Crystal record: Pb3Ga5 (C222)

This crystal was derived from Pb3Sn5 (C222; itself made from Sn by substitution) by replacing Sn by Ga.

Method
Structure relaxed by r2SCAN in the program VASP. Relaxed separately: PBEsol (VASP).

Computing times, on virtual CPUs of a shared server
Method | k-points | Work | Runs | Total CPU time
r2SCAN (VASP) | 13×13×2 or 14×14×3 | 5 cells of 8 atoms, relaxed | 37 | 21 h
PBEsol (VASP) | 13×13×2 or 14×14×3 | 5 cells of 8 atoms, relaxed | 39 | 8 h
MS2 (VASP) | 13×13×2 or 14×14×3 | 5 cells of 8 atoms, fixed geometry | 19 | 7 h
This crystal was computed as one of a series. A total includes any relaxation, mostly from another method's geometry, and further runs for band edges, spin states, other properties or references, whose cells and meshes can differ.

The cell's proportions changed by 95% as it relaxed. A machine-learned potential finds that this structure, once disturbed, distorts and gains at least 22 meV per atom. The density of states is a broadened average over interpolated bands, and can be 20% or more from the value at the Fermi level itself.

Properties
Property | Method and value
Formation energy (eV/atom) | r2SCAN gives 0.126, PBEsol gives 0.072
Volume per atom (Å³) | r2SCAN gives 23.93, PBEsol gives 23.10
Density of states at E_F (states/eV per atom) | r2SCAN gives 0.43, PBEsol gives 0.42

It has no band gap in r2SCAN, and the states at the Fermi level are mainly Ga p and Pb p. The machine-learned potential SevenNet-l3i5 has no result, as it relaxes the crystal to another structure.

Stability
In r2SCAN it is unstable against its elements.

Structure
data_Pb3Ga5
_symmetry_space_group_name_H-M 'C222'
_symmetry_Int_Tables_number 21
_cell_length_a 3.449
_cell_length_b 10.286
_cell_length_c 10.792
_cell_angle_alpha 90
_cell_angle_beta 90
_cell_angle_gamma 90
loop_
_atom_site_label
_atom_site_fract_x
_atom_site_fract_y
_atom_site_fract_z
Ga1 0.25 0.25 0.0956
Ga2 0 0 0
Ga3 0 0.5 0.1942
Pb1 0.25 0.25 0.6721
Pb2 0 0 0.5